RuPtAl2 (P4/mmm)

The starting structure is a calculated one from the Open Quantum Materials Database.

How was it computed?
The geometry is from PBEsol (our DFT code, 420 eV cutoff) under symmetry constraints. Values from the machine-learned potential PET-MAD-S 1.6 follow a separate relaxation.

Computing times, on virtual CPUs of a shared AMD EPYC server
Method | k-points | One run
PBEsol (our DFT code) | 9×9×12 | 21 s on 1 CPU
r2SCAN (our DFT code) | 9×9×12 | 27 s on 1 CPU
mTASK (VASP) | 9×9×12 | not given
HSE06 (our DFT code) | 7×7×10 | 44 s on 2 CPUs
RPA@r2SCAN (VASP) | n/a | not given
PET-MAD-S 1.6 | n/a | under 1 s on 1 CPU
PBEsol+DMFT (w2dynamics) | 20×14×14 | not given
One run is the wall time to compute the 4-atom cell from scratch, at fixed geometry with those k-points, plus any analysis of its bands, orbitals and charges, which differs between methods. The RPA's time for a cell covers about twenty starts of its program, on the primitive cell and several k-meshes, which count as one run. DMFT's k-points and times are for primitive cells, which can have fewer atoms, and one run covers its bands and all the iterations of its loop.

The plasma energy is the unscreened one, from the bands' slopes on the Fermi surface, which was sampled on a fine grid of its own, and not on the k-mesh. It is not the plasmon's energy, which is shifted by transitions between bands. Among metals that have been measured, Drude fits to optical data mostly come within 10% of such values for simple and noble metals. They are up to about 40% lower for transition metals and their compounds, and lower still for strongly correlated ones. The mean over directions is a root mean square. Spin-orbit coupling can matter with Pt: in tests on metals with 5d elements, it lowered the plasma energy by 5% typically and 17% at most. The resistivity is only the part that phonons cause in a perfect, ordered crystal, by the Boltzmann equation with harmonic phonons and no thermal expansion. In tests, half of 74 compounds measured 1.1 to 2 times r2SCAN's value, or 1.2 to 2.1 times PBEsol's, in part from their defects. A quarter measured more, carbides often several times as much, and a few about a third less than was computed. Spin-orbit coupling is left out, and can matter with Pt: in tests with Ta, W, Re, Ir and Pt, leaving it out put the resistivity 4 to 36% low. The mean over directions is the inverse of the mean conductivity, and is near a polycrystal's value.

Where are the atoms?
The crystal is tetragonal (P4/mmm). Its primitive cell in fractional coordinates:
a, b, c = 4.169, 4.169, 3.113 Å; α, β, γ = 90°, 90°, 90°
Al 0 0.5 0.5
Al 0.5 0 0.5
Ru 0 0 0
Pt 0.5 0.5 0

What does the calculation predict?
Method | Formation energy (eV/atom) | Volume per atom (Å³) | Resistivity from phonons at 300 K (mean over directions), in μΩ cm | Drude plasma energy (mean over directions), in eV
PBEsol | −0.930 | 13.53 | 3.3 | 4.84
PET-MAD-S 1.6 | −1.004 | 13.69 | n/a | n/a

It has no band gap in PBEsol. It has none in HSE06 either. Dynamical mean-field theory (PBEsol+DMFT in w2dynamics; U = 4.7 eV and J = 0.62 eV on Ru d) describes the paramagnet at 600 K. Such results depend on U and J. The paramagnet is a Fermi liquid. It has a mass enhancement of 1.1 and no large unscreened d moment.

What is known of its stability?
At 0 K, PBEsol finds no imaginary vibration in a supercell of 144 atoms. The RPA's numerical error is about 5 meV per atom in a crystal with a clear gap and 15 in one without, or at times three times that, so it doesn't resolve smaller differences. In RPA@r2SCAN (VASP), at the PBEsol geometry and so with some strain energy, this crystal's formation energy from the elements is −0.962 eV/atom.